Relaxed structures: HfZr3O8

A uniaxial stress strained HfZr3O8 along [110]. Positive strain is tensile. Indices refer to the conventional cell of the ordered crystal (I-42m). On the tetragonal axes of the simpler crystal in which Zr and Hf aren't told apart, [110] is of the type <100>. The atoms and the rest of the lattice relaxed, so that the only stress is the imposed one.

HfZr3O8 (I-42m), +0.5% uniaxial strain along [110], relaxed in PBEsol (VASP):
{"group": "Fmm2", "cell": {"a": 7.135, "b": 7.192, "c": 10.326}, "sites": [["Hf", "4a", 0, 0, 0.4994], ["O", "8c", 0, 0.2484, 0.3997], ["O", "8c", 0, 0.2497, 0.1482], ["O", "8d", 0.2479, 0, 0.6008], ["O", "8d", 0.2495, 0, 0.3514], ["Zr", "4a", 0, 0, 0], ["Zr", "8b", 0.25, 0.25, 0.2503]]}

HfZr3O8 (I-42m), +1% uniaxial strain along [110], relaxed in PBEsol (VASP):
{"group": "Fmm2", "cell": {"a": 7.114, "b": 7.228, "c": 10.322}, "sites": [["Hf", "4a", 0, 0, 0.4987], ["O", "8c", 0, 0.2486, 0.4], ["O", "8c", 0, 0.2491, 0.1481], ["O", "8d", 0.2476, 0, 0.6009], ["O", "8d", 0.2493, 0, 0.3512], ["Zr", "4a", 0, 0, 0.0001], ["Zr", "8b", 0.25, 0.25, 0.2505]]}

HfZr3O8 (I-42m), +1.5% uniaxial strain along [110], relaxed in PBEsol (VASP):
{"group": "Fmm2", "cell": {"a": 7.093, "b": 7.264, "c": 10.319}, "sites": [["Hf", "4a", 0, 0, 0.498], ["O", "8c", 0, 0.2482, 0.148], ["O", "8c", 0, 0.2488, 0.4002], ["O", "8d", 0.2471, 0, 0.601], ["O", "8d", 0.2491, 0, 0.3509], ["Zr", "4a", 0, 0, 0.0002], ["Zr", "8b", 0.25, 0.25, 0.2507]]}

HfZr3O8 (I-42m), +1.5% uniaxial strain along [110], other dimensions held, relaxed in PBEsol (VASP):
{"group": "Fmm2", "cell": {"a": 7.157, "b": 7.264, "c": 10.334}, "sites": [["Hf", "4a", 0, 0, 0.4986], ["O", "8c", 0, 0.2485, 0.4009], ["O", "8c", 0, 0.2486, 0.1492], ["O", "8d", 0.2473, 0, 0.5999], ["O", "8d", 0.2494, 0, 0.3503], ["Zr", "4a", 0, 0, 0.0002], ["Zr", "8b", 0.25, 0.25, 0.2505]]}
